Relaxed structures: Ge2SiC

In Ge2SiC, every Ge atom was replaced by Sn or Pb. Each began in the structure of Ge2SiC, and the atoms and the lattice relaxed within its symmetry.

Ge2SiC (P3m1), relaxed in PBEsol (our DFT code):
{"group": "P3m1", "cell": {"a": 3.498, "c": 12.04}, "sites": [["C", "1a", 0, 0, 0.1148], ["C", "1b", "1/3", "2/3", 0.3159], ["Ge", "1a", 0, 0, 0.3649], ["Ge", "1a", 0, 0, 0.5699], ["Ge", "1a", 0, 0, 0.9485], ["Ge", "1c", "2/3", "1/3", 0.6668], ["Si", "1b", "1/3", "2/3", 0.1583], ["Si", "1c", "2/3", "1/3", 0.861]]}

Ge2SiC (P3m1), relaxed in optPBE-vdW (VASP):
{"group": "P3m1", "cell": {"a": 3.583, "c": 12.094}, "sites": [["C", "1a", 0, 0, 0.1128], ["C", "1b", "1/3", "2/3", 0.3163], ["Ge", "1a", 0, 0, 0.3674], ["Ge", "1a", 0, 0, 0.5732], ["Ge", "1a", 0, 0, 0.9448], ["Ge", "1c", "2/3", "1/3", 0.665], ["Si", "1b", "1/3", "2/3", 0.1583], ["Si", "1c", "2/3", "1/3", 0.8621]]}

Ge2SiC (P3m1), relaxed in r2SCAN (our DFT code):
{"group": "P3m1", "cell": {"a": 3.541, "c": 11.922}, "sites": [["C", "1a", 0, 0, 0.1126], ["C", "1b", "1/3", "2/3", 0.3176], ["Ge", "1a", 0, 0, 0.3691], ["Ge", "1a", 0, 0, 0.5737], ["Ge", "1a", 0, 0, 0.9441], ["Ge", "1c", "2/3", "1/3", 0.6635], ["Si", "1b", "1/3", "2/3", 0.1585], ["Si", "1c", "2/3", "1/3", 0.861]]}

Ge2SiC (P3m1), relaxed in HSE06 (our DFT code):
{"group": "P3m1", "cell": {"a": 3.527, "c": 11.94}, "sites": [["C", "1a", 0, 0, 0.1134], ["C", "1b", "1/3", "2/3", 0.3172], ["Ge", "1a", 0, 0, 0.3672], ["Ge", "1a", 0, 0, 0.5723], ["Ge", "1a", 0, 0, 0.9457], ["Ge", "1c", "2/3", "1/3", 0.6643], ["Si", "1b", "1/3", "2/3", 0.1585], ["Si", "1c", "2/3", "1/3", 0.8614]]}

Sn2SiC (P3m1), unstable to distortion according to a learned potential, relaxed in PBEsol (our DFT code):
{"group": "P3m1", "cell": {"a": 3.264, "c": 16.471}, "sites": [["C", "1a", 0, 0, 0.1362], ["C", "1b", "1/3", "2/3", 0.2823], ["Si", "1b", "1/3", "2/3", 0.1697], ["Si", "1c", "2/3", "1/3", 0.8624], ["Sn", "1a", 0, 0, 0.3391], ["Sn", "1a", 0, 0, 0.5175], ["Sn", "1a", 0, 0, 0.9984], ["Sn", "1c", "2/3", "1/3", 0.6945]]}

Sn2SiC (P3m1), unstable to distortion according to a learned potential, relaxed in optPBE-vdW (VASP):
{"group": "P3m1", "cell": {"a": 3.306, "c": 17.089}, "sites": [["C", "1a", 0, 0, 0.1375], ["C", "1b", "1/3", "2/3", 0.2793], ["Si", "1b", "1/3", "2/3", 0.17], ["Si", "1c", "2/3", "1/3", 0.865], ["Sn", "1a", 0, 0, 0.0016], ["Sn", "1a", 0, 0, 0.336], ["Sn", "1a", 0, 0, 0.5106], ["Sn", "1c", "2/3", "1/3", 0.7002]]}

Sn2SiC (P3m1), unstable to distortion according to a learned potential, relaxed in r2SCAN (our DFT code):
{"group": "P3m1", "cell": {"a": 3.269, "c": 16.882}, "sites": [["C", "1a", 0, 0, 0.1362], ["C", "1b", "1/3", "2/3", 0.2791], ["Si", "1b", "1/3", "2/3", 0.1695], ["Si", "1c", "2/3", "1/3", 0.8671], ["Sn", "1a", 0, 0, 0.0015], ["Sn", "1a", 0, 0, 0.3349], ["Sn", "1a", 0, 0, 0.5088], ["Sn", "1c", "2/3", "1/3", 0.7029]]}

Sn2SiC (P3m1), unstable to distortion according to a learned potential, relaxed in HSE06 (our DFT code):
{"group": "P3m1", "cell": {"a": 3.259, "c": 17.0}, "sites": [["C", "1a", 0, 0, 0.1361], ["C", "1b", "1/3", "2/3", 0.2784], ["Si", "1b", "1/3", "2/3", 0.1698], ["Si", "1c", "2/3", "1/3", 0.8691], ["Sn", "1a", 0, 0, 0.0042], ["Sn", "1a", 0, 0, 0.3323], ["Sn", "1a", 0, 0, 0.5042], ["Sn", "1c", "2/3", "1/3", 0.7059]]}

Pb2SiC (P3m1), unstable to distortion according to a learned potential, relaxed in optPBE-vdW (VASP):
{"group": "P3m1", "cell": {"a": 3.375, "c": 17.894}, "sites": [["C", "1a", 0, 0, 0.1399], ["C", "1b", "1/3", "2/3", 0.2726], ["Pb", "1a", 0, 0, 0.0008], ["Pb", "1a", 0, 0, 0.3397], ["Pb", "1a", 0, 0, 0.5211], ["Pb", "1c", "2/3", "1/3", 0.6964], ["Si", "1b", "1/3", "2/3", 0.1686], ["Si", "1c", "2/3", "1/3", 0.8609]]}

Pb2SiC (P3m1), unstable to distortion according to a learned potential, relaxed in r2SCAN (our DFT code):
{"group": "P3m1", "cell": {"a": 3.337, "c": 17.706}, "sites": [["C", "1a", 0, 0, 0.1394], ["C", "1b", "1/3", "2/3", 0.2731], ["Pb", "1a", 0, 0, 0.0013], ["Pb", "1a", 0, 0, 0.3377], ["Pb", "1a", 0, 0, 0.515], ["Pb", "1c", "2/3", "1/3", 0.7018], ["Si", "1b", "1/3", "2/3", 0.1687], ["Si", "1c", "2/3", "1/3", 0.863]]}

Pb2SiC (P3m1), unstable to distortion according to a learned potential, relaxed in HSE06 (our DFT code):
{"group": "P3m1", "cell": {"a": 3.35, "c": 17.393}, "sites": [["C", "1a", 0, 0, 0.139], ["C", "1b", "1/3", "2/3", 0.2752], ["Pb", "1a", 0, 0, 0.0006], ["Pb", "1a", 0, 0, 0.3364], ["Pb", "1a", 0, 0, 0.5145], ["Pb", "1c", "2/3", "1/3", 0.6998], ["Si", "1b", "1/3", "2/3", 0.1693], ["Si", "1c", "2/3", "1/3", 0.8652]]}
